Relaxed structures: CrRhPtPd

Biaxial strain was applied to CrRhPtPd in the (100) plane. Positive strain is tensile. The atoms and the rest of the lattice relaxed, so that the only stress is the imposed one.

CrRhPtPd (P4mm), -3% biaxial strain in the (100) plane, spin-polarized, relaxed in r2SCAN:
{"group": "Pmm2", "cell": {"a": 2.632, "b": 2.776, "c": 7.503}, "sites": [["Cr", "1b", 0, 0.5, 0.0036], ["Pd", "1b", 0, 0.5, 0.5142], ["Pt", "1c", 0.5, 0, 0.2444], ["Rh", "1c", 0.5, 0, 0.7742]]}

CrRhPtPd (P4mm), -3% biaxial strain in the (100) plane, spin-polarized, relaxed in PBEsol:
{"group": "Pmm2", "cell": {"a": 2.603, "b": 2.737, "c": 7.365}, "sites": [["Cr", "1b", 0, 0.5, 0.0014], ["Pd", "1b", 0, 0.5, 0.5141], ["Pt", "1c", 0.5, 0, 0.2414], ["Rh", "1c", 0.5, 0, 0.7797]]}

CrRhPtPd (P4mm), -1.5% biaxial strain in the (100) plane, spin-polarized, relaxed in r2SCAN:
{"group": "Pmm2", "cell": {"a": 2.673, "b": 2.741, "c": 7.619}, "sites": [["Cr", "1b", 0, 0.5, 0.0037], ["Pd", "1b", 0, 0.5, 0.5143], ["Pt", "1c", 0.5, 0, 0.2442], ["Rh", "1c", 0.5, 0, 0.7743]]}

CrRhPtPd (P4mm), -1.5% biaxial strain in the (100) plane, spin-polarized, relaxed in PBEsol:
{"group": "Pmm2", "cell": {"a": 2.643, "b": 2.707, "c": 7.479}, "sites": [["Cr", "1a", 0, 0, 0.0014], ["Pd", "1a", 0, 0, 0.5141], ["Pt", "1d", 0.5, 0.5, 0.241], ["Rh", "1d", 0.5, 0.5, 0.78]]}

CrRhPtPd (P4mm), +1.5% biaxial strain in the (100) plane, spin-polarized, relaxed in r2SCAN:
{"group": "Pmm2", "cell": {"a": 2.692, "b": 2.755, "c": 7.851}, "sites": [["Cr", "1c", 0.5, 0, 0.9961], ["Pd", "1c", 0.5, 0, 0.4856], ["Pt", "1b", 0, 0.5, 0.7565], ["Rh", "1b", 0, 0.5, 0.2253]]}

CrRhPtPd (P4mm), +1.5% biaxial strain in the (100) plane, spin-polarized, relaxed in PBEsol:
{"group": "Pmm2", "cell": {"a": 2.663, "b": 2.723, "c": 7.707}, "sites": [["Cr", "1a", 0, 0, 0.9982], ["Pd", "1a", 0, 0, 0.4859], ["Pt", "1d", 0.5, 0.5, 0.7596], ["Rh", "1d", 0.5, 0.5, 0.2199]]}

CrRhPtPd (P4mm), +3% biaxial strain in the (100) plane, spin-polarized, relaxed in r2SCAN:
{"group": "Pmm2", "cell": {"a": 2.673, "b": 2.795, "c": 7.967}, "sites": [["Cr", "1a", 0, 0, 0.9959], ["Pd", "1a", 0, 0, 0.4855], ["Pt", "1d", 0.5, 0.5, 0.7572], ["Rh", "1d", 0.5, 0.5, 0.225]]}

CrRhPtPd (P4mm), +3% biaxial strain in the (100) plane, spin-polarized, relaxed in PBEsol:
{"group": "Pmm2", "cell": {"a": 2.646, "b": 2.764, "c": 7.821}, "sites": [["Cr", "1a", 0, 0, 0.9978], ["Pd", "1a", 0, 0, 0.4859], ["Pt", "1d", 0.5, 0.5, 0.7599], ["Rh", "1d", 0.5, 0.5, 0.22]]}

CrRhPtPd (P4mm), +3% biaxial strain in the (100) plane, other dimensions held, spin-polarized, relaxed in r2SCAN:
{"group": "Pmm2", "cell": {"a": 2.714, "b": 2.795, "c": 7.967}, "sites": [["Cr", "1a", 0, 0, 0.9959], ["Pd", "1a", 0, 0, 0.4854], ["Pt", "1d", 0.5, 0.5, 0.7573], ["Rh", "1d", 0.5, 0.5, 0.2249]]}

CrRhPtPd (P4mm), +3% biaxial strain in the (100) plane, other dimensions held, spin-polarized, relaxed in PBEsol:
{"group": "Pmm2", "cell": {"a": 2.683, "b": 2.764, "c": 7.821}, "sites": [["Cr", "1a", 0, 0, 0.9979], ["Pd", "1a", 0, 0, 0.4859], ["Pt", "1d", 0.5, 0.5, 0.76], ["Rh", "1d", 0.5, 0.5, 0.2198]]}
